Orthorhombic Na2LiCrF7 from first principles

The starting structure is that of Na2MgAlF7 (Ima2), with Al replaced by Cr, and Mg replaced by Li.

Method
VASP relaxed the atoms and the lattice in PBE+U, with PBE PAW potentials (Li_sv, F, Na_pv, Cr_pv), a 520 eV cutoff, Gaussian smearing of 0.05 eV, U = 3.7 eV on Cr d and 4×4×4 k-points along the computed cell's own vectors. r2SCAN was run once at that geometry, with no U, from the same starting spins. Its potential for Cr has the 3p shell in the core. The spins are collinear and spin–orbit coupling is left out, so no moment has an orbital part. An atom's moment is the part within a sphere round it, so the atoms' moments needn't add up to the cell's. In a test, such moments on V to Ni lay typically 0.2 to 0.4 μB from measured ordered moments. In a test, a search of spin orders like the one below ended with antiparallel spins for three in four known antiferromagnets, and with parallel ones for seven in eight ferromagnets.

Computing times, on virtual CPUs of a shared Intel Xeon server
Method | k-points | Work | Runs | Total CPU time
PBE+U (VASP) | 4×4×4 | 1 cell of 22 atoms, relaxed | 3 | 2.5 h
r2SCAN (VASP) | 4×4×4 | 1 cell of 22 atoms, fixed geometry | 1 | 2.6 h
A total includes any relaxation, mostly from another method's geometry, and further runs for band edges, spin states, other properties or references, whose cells and meshes can differ.

A machine-learned potential finds that the relaxed structure, once disturbed, distorts and gains about 10 meV per atom or more. The PBE+U formation energy is against the pure elements, each relaxed by the same method but with no U on Cr. It includes the fitted corrections of Wang et al. (2021) that the Materials Project uses: −0.462 eV for each F and −1.999 eV for each Cr. In a test on known compounds, such values lay typically 0.05 eV per atom from measured enthalpies, and over 0.18 in one case of ten. It doesn't show whether the crystal is stable against other compounds.

Structure
The crystal is orthorhombic, Ima2 (No. 46), with a = 10.152 Å, b = 7.464 Å, c = 7.507 Å. These and the sites are of the conventional cell, and the computed one has 22 atoms.

Element | Site | Position | Spin moment in PBE+U (μB) | Spin moment in r2SCAN (μB)
Li | 4b | 3/4, 0.2201, 0.1126 | 0.00 | 0.00
F | 8c | 0.1138, 0.5774, 0.0805 | −0.02 | −0.02
F | 8c | 0.6109, 0.0765, 0.2297 | −0.01 | −0.01
F | 4b | 1/4, 0.5783, 0.4085 | −0.01 | −0.02
F | 8c | 0.0904, 0.2238, 0.4100 | 0.01 | 0.03
Na | 4b | 1/4, 0.3437, 0.2106 | 0.00 | 0.00
Na | 4a | 0, 0, 0.9464 | 0.00 | 0.00
Cr | 4a | 0, 0, 0.4064 | 2.02 | 1.98

Results
Property | Method and value
Net spin moment of the 22-atom cell | PBE+U gives 4.00 μB, r2SCAN gives 4.00 μB
Formation energy | PBE+U gives −2.916 eV/atom
Volume | PBE+U gives 12.93 Å³ per atom

In PBE+U the state given has parallel spins, and a gap at the computed k-points. Its spins started with sizes of 4 μB on Cr. The crystal was first relaxed from a start with parallel spins, and one other pattern of signs was then tried at that geometry. The first state is the one given. The other had antiparallel spins that cancel, and lay within 1 meV per atom of Cr of it, above or below. So small a difference leaves the true order open. The relaxation kept the symmetry of the atoms and their starting spins. Any distortions of under 0.02 Å were then averaged out.